Cu3AgIn4S8 (C2)

This crystal was derived from AgInS2 (I-42d) by rearranging the Ag and In atoms into a pattern of space group Ama2, then replacing 75% of the Ag by Cu in an ordered pattern.

The geometry is from PBEsol (VASP, 500 eV cutoff) under symmetry constraints. Values from the machine-learned potential SevenNet-0+D3(BJ) follow a separate relaxation.

Computing times, on virtual CPUs of a shared server
Method | k-points | One run
PBEsol (VASP) | 4×4×3 | 4.8 min on 4 CPUs
LAK (VASP) | 4×4×3 | 12 min on 8 CPUs
HSE06 (VASP) | 2×2×2 | 8.7 min on 8 CPUs
SevenNet-0+D3(BJ) | n/a | under 1 s on 1 CPU
One run is the wall time to compute the 16-atom cell from scratch, at fixed geometry with those k-points, plus any analysis of its bands, orbitals and charges, which differs between methods.

The formation energy's elemental references include the S8 molecule.

data_Cu3AgIn4S8
_symmetry_space_group_name_H-M 'C2'
_symmetry_Int_Tables_number 5
_cell_length_a 7.826
_cell_length_b 11.166
_cell_length_c 7.881
_cell_angle_alpha 90
_cell_angle_beta 90.17
_cell_angle_gamma 90
loop_
_atom_site_label
_atom_site_fract_x
_atom_site_fract_y
_atom_site_fract_z
S1 0.271 0.1212 0.0117
S2 0.2568 0.132 0.4831
S3 0.4853 0.3635 0.2495
S4 0.0214 0.3765 0.2299
Cu1 0.2384 0.2444 0.2413
Cu2 0 0.4952 0
In1 0 0.0059 0.5
In2 0 0.007 0
Ag1 0 0.482 0.5
In3 0.2272 0.2498 0.7519

In has 4 S at 2.41 to 2.58 Å; Cu has 4 S at 2.25 to 2.35 Å; Ag has 4 S at 2.44 to 2.54 Å.

Method | Formation energy (eV/atom) | Volume per atom (Å³) | Bulk modulus (GPa)
PBEsol | −0.454 | 21.52 | n/a
SevenNet-0+D3(BJ) | −0.499 | 21.65 | 62

It has no band gap in PBEsol.

At 0 K, SevenNet-0+D3(BJ) finds no imaginary vibration in a supercell of 64 atoms.